Relaxed structures: Sr3AsClBr2

Biaxial strain was applied to Sr3AsClBr2 in the (001) plane. Positive strain is tensile. The atoms and the rest of the lattice relaxed, so that the only stress is the imposed one.

Sr3AsClBr2 (P4/mmm), relaxed in PBEsol (ABINIT):
{"group": "P4/mmm", "cell": {"a": 6.094, "c": 6.196}, "sites": [["As", "1b", 0, 0, 0.5], ["Br", "2f", 0, 0.5, 0], ["Cl", "1d", 0.5, 0.5, 0.5], ["Sr", "1a", 0, 0, 0], ["Sr", "2e", 0, 0.5, 0.5]]}

Sr3AsClBr2 (P4/mmm), relaxed in LAK (VASP):
{"group": "P4/mmm", "cell": {"a": 6.195, "c": 6.308}, "sites": [["As", "1b", 0, 0, 0.5], ["Br", "2f", 0, 0.5, 0], ["Cl", "1d", 0.5, 0.5, 0.5], ["Sr", "1a", 0, 0, 0], ["Sr", "2e", 0, 0.5, 0.5]]}

Sr3AsClBr2 (P4/mmm), -1% biaxial strain in the (001) plane, relaxed in HSE06 (VASP):
{"group": "P4/mmm", "cell": {"a": 6.113, "c": 6.299}, "sites": [["As", "1b", 0, 0, 0.5], ["Br", "2f", 0, 0.5, 0], ["Cl", "1d", 0.5, 0.5, 0.5], ["Sr", "1a", 0, 0, 0], ["Sr", "2e", 0, 0.5, 0.5]]}

Sr3AsClBr2 (P4/mmm), -1% biaxial strain in the (001) plane, relaxed in PBEsol (ABINIT):
{"group": "P4/mmm", "cell": {"a": 6.033, "c": 6.209}, "sites": [["As", "1b", 0, 0, 0.5], ["Br", "2f", 0, 0.5, 0], ["Cl", "1d", 0.5, 0.5, 0.5], ["Sr", "1a", 0, 0, 0], ["Sr", "2e", 0, 0.5, 0.5]]}

Sr3AsClBr2 (P4/mmm), -1% biaxial strain in the (001) plane, relaxed in r2SCAN (VASP):
{"group": "P4/mmm", "cell": {"a": 6.106, "c": 6.288}, "sites": [["As", "1b", 0, 0, 0.5], ["Br", "2f", 0, 0.5, 0], ["Cl", "1d", 0.5, 0.5, 0.5], ["Sr", "1a", 0, 0, 0], ["Sr", "2e", 0, 0.5, 0.5]]}

Sr3AsClBr2 (P4/mmm), -1% biaxial strain in the (001) plane, relaxed in LAK (VASP):
{"group": "P4/mmm", "cell": {"a": 6.133, "c": 6.323}, "sites": [["As", "1b", 0, 0, 0.5], ["Br", "2f", 0, 0.5, 0], ["Cl", "1d", 0.5, 0.5, 0.5], ["Sr", "1a", 0, 0, 0], ["Sr", "2e", 0, 0.5, 0.5]]}

Sr3AsClBr2 (P4/mmm), -0.5% biaxial strain in the (001) plane, relaxed in HSE06 (VASP):
{"group": "P4/mmm", "cell": {"a": 6.144, "c": 6.291}, "sites": [["As", "1b", 0, 0, 0.5], ["Br", "2f", 0, 0.5, 0], ["Cl", "1d", 0.5, 0.5, 0.5], ["Sr", "1a", 0, 0, 0], ["Sr", "2e", 0, 0.5, 0.5]]}

Sr3AsClBr2 (P4/mmm), -0.5% biaxial strain in the (001) plane, relaxed in PBEsol (ABINIT):
{"group": "P4/mmm", "cell": {"a": 6.063, "c": 6.203}, "sites": [["As", "1b", 0, 0, 0.5], ["Br", "2f", 0, 0.5, 0], ["Cl", "1d", 0.5, 0.5, 0.5], ["Sr", "1a", 0, 0, 0], ["Sr", "2e", 0, 0.5, 0.5]]}

Sr3AsClBr2 (P4/mmm), -0.5% biaxial strain in the (001) plane, relaxed in r2SCAN (VASP):
{"group": "P4/mmm", "cell": {"a": 6.137, "c": 6.281}, "sites": [["As", "1b", 0, 0, 0.5], ["Br", "2f", 0, 0.5, 0], ["Cl", "1d", 0.5, 0.5, 0.5], ["Sr", "1a", 0, 0, 0], ["Sr", "2e", 0, 0.5, 0.5]]}

Sr3AsClBr2 (P4/mmm), -0.5% biaxial strain in the (001) plane, relaxed in LAK (VASP):
{"group": "P4/mmm", "cell": {"a": 6.164, "c": 6.315}, "sites": [["As", "1b", 0, 0, 0.5], ["Br", "2f", 0, 0.5, 0], ["Cl", "1d", 0.5, 0.5, 0.5], ["Sr", "1a", 0, 0, 0], ["Sr", "2e", 0, 0.5, 0.5]]}

Sr3AsClBr2 (P4/mmm), +0.5% biaxial strain in the (001) plane, relaxed in HSE06 (VASP):
{"group": "P4/mmm", "cell": {"a": 6.206, "c": 6.275}, "sites": [["As", "1b", 0, 0, 0.5], ["Br", "2f", 0, 0.5, 0], ["Cl", "1d", 0.5, 0.5, 0.5], ["Sr", "1a", 0, 0, 0], ["Sr", "2e", 0, 0.5, 0.5]]}

Sr3AsClBr2 (P4/mmm), +0.5% biaxial strain in the (001) plane, relaxed in PBEsol (ABINIT):
{"group": "P4/mmm", "cell": {"a": 6.124, "c": 6.19}, "sites": [["As", "1b", 0, 0, 0.5], ["Br", "2f", 0, 0.5, 0], ["Cl", "1d", 0.5, 0.5, 0.5], ["Sr", "1a", 0, 0, 0], ["Sr", "2e", 0, 0.5, 0.5]]}

Sr3AsClBr2 (P4/mmm), +0.5% biaxial strain in the (001) plane, relaxed in r2SCAN (VASP):
{"group": "P4/mmm", "cell": {"a": 6.198, "c": 6.267}, "sites": [["As", "1b", 0, 0, 0.5], ["Br", "2f", 0, 0.5, 0], ["Cl", "1d", 0.5, 0.5, 0.5], ["Sr", "1a", 0, 0, 0], ["Sr", "2e", 0, 0.5, 0.5]]}

Sr3AsClBr2 (P4/mmm), +0.5% biaxial strain in the (001) plane, relaxed in LAK (VASP):
{"group": "P4/mmm", "cell": {"a": 6.226, "c": 6.3}, "sites": [["As", "1b", 0, 0, 0.5], ["Br", "2f", 0, 0.5, 0], ["Cl", "1d", 0.5, 0.5, 0.5], ["Sr", "1a", 0, 0, 0], ["Sr", "2e", 0, 0.5, 0.5]]}

Sr3AsClBr2 (P4/mmm), +1% biaxial strain in the (001) plane, relaxed in HSE06 (VASP):
{"group": "P4/mmm", "cell": {"a": 6.237, "c": 6.267}, "sites": [["As", "1b", 0, 0, 0.5], ["Br", "2f", 0, 0.5, 0], ["Cl", "1d", 0.5, 0.5, 0.5], ["Sr", "1a", 0, 0, 0], ["Sr", "2e", 0, 0.5, 0.5]]}

Sr3AsClBr2 (P4/mmm), +1% biaxial strain in the (001) plane, relaxed in PBEsol (ABINIT):
{"group": "P4/mmm", "cell": {"a": 6.155, "c": 6.184}, "sites": [["As", "1b", 0, 0, 0.5], ["Br", "2f", 0, 0.5, 0], ["Cl", "1d", 0.5, 0.5, 0.5], ["Sr", "1a", 0, 0, 0], ["Sr", "2e", 0, 0.5, 0.5]]}

Sr3AsClBr2 (P4/mmm), +1% biaxial strain in the (001) plane, relaxed in r2SCAN (VASP):
{"group": "P4/mmm", "cell": {"a": 6.229, "c": 6.26}, "sites": [["As", "1b", 0, 0, 0.5], ["Br", "2f", 0, 0.5, 0], ["Cl", "1d", 0.5, 0.5, 0.5], ["Sr", "1a", 0, 0, 0], ["Sr", "2e", 0, 0.5, 0.5]]}

Sr3AsClBr2 (P4/mmm), +1% biaxial strain in the (001) plane, relaxed in LAK (VASP):
{"group": "P4/mmm", "cell": {"a": 6.257, "c": 6.293}, "sites": [["As", "1b", 0, 0, 0.5], ["Br", "2f", 0, 0.5, 0], ["Cl", "1d", 0.5, 0.5, 0.5], ["Sr", "1a", 0, 0, 0], ["Sr", "2e", 0, 0.5, 0.5]]}

Sr3AsClBr2 (P4/mmm), +1% biaxial strain in the (001) plane, other dimensions held, relaxed in HSE06 (VASP):
{"group": "P4/mmm", "cell": {"a": 6.237, "c": 6.283}, "sites": [["As", "1b", 0, 0, 0.5], ["Br", "2f", 0, 0.5, 0], ["Cl", "1d", 0.5, 0.5, 0.5], ["Sr", "1a", 0, 0, 0], ["Sr", "2e", 0, 0.5, 0.5]]}

Sr3AsClBr2 (P4/mmm), +1% biaxial strain in the (001) plane, other dimensions held, relaxed in PBEsol (ABINIT):
{"group": "P4/mmm", "cell": {"a": 6.155, "c": 6.196}, "sites": [["As", "1b", 0, 0, 0.5], ["Br", "2f", 0, 0.5, 0], ["Cl", "1d", 0.5, 0.5, 0.5], ["Sr", "1a", 0, 0, 0], ["Sr", "2e", 0, 0.5, 0.5]]}

Sr3AsClBr2 (P4/mmm), +1% biaxial strain in the (001) plane, other dimensions held, relaxed in r2SCAN (VASP):
{"group": "P4/mmm", "cell": {"a": 6.229, "c": 6.274}, "sites": [["As", "1b", 0, 0, 0.5], ["Br", "2f", 0, 0.5, 0], ["Cl", "1d", 0.5, 0.5, 0.5], ["Sr", "1a", 0, 0, 0], ["Sr", "2e", 0, 0.5, 0.5]]}

Sr3AsClBr2 (P4/mmm), +1% biaxial strain in the (001) plane, other dimensions held, relaxed in LAK (VASP):
{"group": "P4/mmm", "cell": {"a": 6.257, "c": 6.308}, "sites": [["As", "1b", 0, 0, 0.5], ["Br", "2f", 0, 0.5, 0], ["Cl", "1d", 0.5, 0.5, 0.5], ["Sr", "1a", 0, 0, 0], ["Sr", "2e", 0, 0.5, 0.5]]}
